NbSb6O12 (R-3)

This crystal was built from NbBi6O12 (R-3) by replacing Bi by Sb.

r2SCAN: meta-GGA DFT (VASP), gave the structure
PBEsol: plane-wave DFT (VASP), relaxed for itself
SevenNet-l3i5: machine-learned potential, relaxed for itself

Computing times, on virtual CPUs of a shared Intel Xeon server
Method | k-points | One run
r2SCAN (VASP) | 5×5×5 | 4 min on 4 CPUs
PBEsol (VASP) | 5×5×5 | 3.4 min on 2 CPUs
HSE06 (VASP) | 6×6×6 | 82 min on 16 CPUs
SevenNet-l3i5 | n/a | 1 s on 1 CPU
One run is the wall time to compute the 19-atom cell from scratch, at fixed geometry with those k-points, plus any analysis of its bands, orbitals and charges, which differs between methods. HSE06 (VASP) takes its exact exchange from every second k-point along each axis.

A machine-learned potential finds that this structure, once disturbed, distorts and gains at least 31 meV per atom. The density of states is a broadened average over interpolated bands, and can be 20% or more from the value at the Fermi level itself.

The crystal is trigonal (R-3). Its primitive cell in POSCAR format:
NbSb6O12
1.0
5.251 3.0317 3.1354
-5.251 3.0317 3.1354
0 -6.0634 3.1354
O Nb Sb
12 1 6
Direct
0.0767 0.2938 0.9941
0.9233 0.7062 0.0059
0.2938 0.9941 0.0767
0.7062 0.0059 0.9233
0.9941 0.0767 0.2938
0.0059 0.9233 0.7062
0.5885 0.8091 0.4861
0.4115 0.1909 0.5139
0.8091 0.4861 0.5885
0.1909 0.5139 0.4115
0.4861 0.5885 0.8091
0.5139 0.4115 0.1909
0 0 0
0.2768 0.5456 0.1532
0.7232 0.4544 0.8468
0.5456 0.1532 0.2768
0.4544 0.8468 0.7232
0.1532 0.2768 0.5456
0.8468 0.7232 0.4544

Formation energy (eV/atom): r2SCAN gives −1.652, PBEsol gives −1.583, SevenNet-l3i5 gives −1.507
Volume per atom (Å³): r2SCAN gives 15.76, PBEsol gives 14.85, SevenNet-l3i5 gives 16.57
Bulk modulus (GPa): SevenNet-l3i5 gives 23
Density of states within 0.4 eV of E_F (states/eV per atom): r2SCAN gives 0.31, PBEsol gives 0.34

It has no band gap in r2SCAN. It has none in HSE06 either.

At 0 K, SevenNet-l3i5 finds no imaginary vibration at the zone centre.